Relaxed structures: TiCoSi

Hydrostatic pressure was applied to TiCoSi. The atoms and the lattice relaxed at each pressure.

TiCoSi (Pnma), at 2 GPa, relaxed in r2SCAN (VASP):
{"group": "Pnma", "cell": {"a": 6.076, "b": 3.68, "c": 6.802}, "sites": [["Co", "4c", 0.1444, 0.25, 0.433], ["Si", "4c", 0.2265, 0.75, 0.6117], ["Ti", "4c", 0.0131, 0.25, 0.8068]]}

TiCoSi (Pnma), at 2 GPa, relaxed in PBEsol (VASP):
{"group": "Pnma", "cell": {"a": 6.033, "b": 3.662, "c": 6.794}, "sites": [["Co", "4c", 0.1456, 0.25, 0.4345], ["Si", "4c", 0.2271, 0.75, 0.6136], ["Ti", "4c", 0.0149, 0.25, 0.8083]]}

TiCoSi (Pnma), at 4 GPa, relaxed in r2SCAN (VASP):
{"group": "Pnma", "cell": {"a": 6.054, "b": 3.668, "c": 6.784}, "sites": [["Co", "4c", 0.1448, 0.25, 0.4332], ["Si", "4c", 0.2265, 0.75, 0.612], ["Ti", "4c", 0.0134, 0.25, 0.8072]]}

TiCoSi (Pnma), at 4 GPa, relaxed in PBEsol (VASP):
{"group": "Pnma", "cell": {"a": 6.011, "b": 3.65, "c": 6.776}, "sites": [["Co", "4c", 0.1459, 0.25, 0.4346], ["Si", "4c", 0.2272, 0.75, 0.6139], ["Ti", "4c", 0.0152, 0.25, 0.8087]]}

TiCoSi (Pnma), at 8 GPa, relaxed in r2SCAN (VASP):
{"group": "Pnma", "cell": {"a": 6.012, "b": 3.645, "c": 6.751}, "sites": [["Co", "4c", 0.1454, 0.25, 0.4335], ["Si", "4c", 0.2266, 0.75, 0.6125], ["Ti", "4c", 0.0139, 0.25, 0.808]]}

TiCoSi (Pnma), at 8 GPa, relaxed in PBEsol (VASP):
{"group": "Pnma", "cell": {"a": 5.969, "b": 3.628, "c": 6.742}, "sites": [["Co", "4c", 0.1465, 0.25, 0.4349], ["Si", "4c", 0.2274, 0.75, 0.6144], ["Ti", "4c", 0.0156, 0.25, 0.8093]]}
